Relaxed structures: ReO3

The amount of Ta in ReO3 was varied, by putting it in place of one Re atom in cells of 32 and 16 atoms. In each cell the atoms and the lattice relaxed.

ReO3 (Pm-3m), relaxed in PBE (VASP):
{"group": "Pm-3m", "cell": {"a": 3.795}, "sites": [["O", "3d", 0, 0, 0.5], ["Re", "1a", 0, 0, 0]]}

Ta substituting for Re in ReO3 (Pm-3m), 12.5% Ta, relaxed in PBE (VASP):
{"group": "Pm-3m", "cell": {"a": 7.62}, "sites": [["O", "6e", 0, 0, 0.2564], ["O", "6f", 0.2504, 0.5, 0.5], ["O", "12h", 0, 0.2508, 0.5], ["Re", "1b", 0.5, 0.5, 0.5], ["Re", "3c", 0, 0.5, 0.5], ["Re", "3d", 0, 0, 0.5], ["Ta", "1a", 0, 0, 0]]}

Ta substituting for Re in ReO3 (Pm-3m), 25% Ta, relaxed in PBE (VASP) (doubtful):
{"group": "Im-3m", "cell": {"a": 7.654}, "sites": [["O", "12d", 0, 0.25, 0.5], ["O", "12e", 0, 0, 0.2566], ["Re", "6b", 0, 0, 0.5], ["Ta", "2a", 0, 0, 0]]}

Ta substituting for Re in ReO3 (Pm-3m), 25% Ta, relaxed in LDA (Quantum ESPRESSO):
{"group": "Im-3m", "cell": {"a": 7.531}, "sites": [["O", "12d", 0, 0.25, 0.5], ["O", "12e", 0, 0, 0.257], ["Re", "6b", 0, 0, 0.5], ["Ta", "2a", 0, 0, 0]]}

Ta substituting for Re in ReO3 (Pm-3m), 25% Ta, relaxed in optB88-vdW (CP2K):
{"group": "Im-3m", "cell": {"a": 7.585}, "sites": [["O", "12d", 0, 0.25, 0.5], ["O", "12e", 0, 0, 0.2567], ["Re", "6b", 0, 0, 0.5], ["Ta", "2a", 0, 0, 0]]}
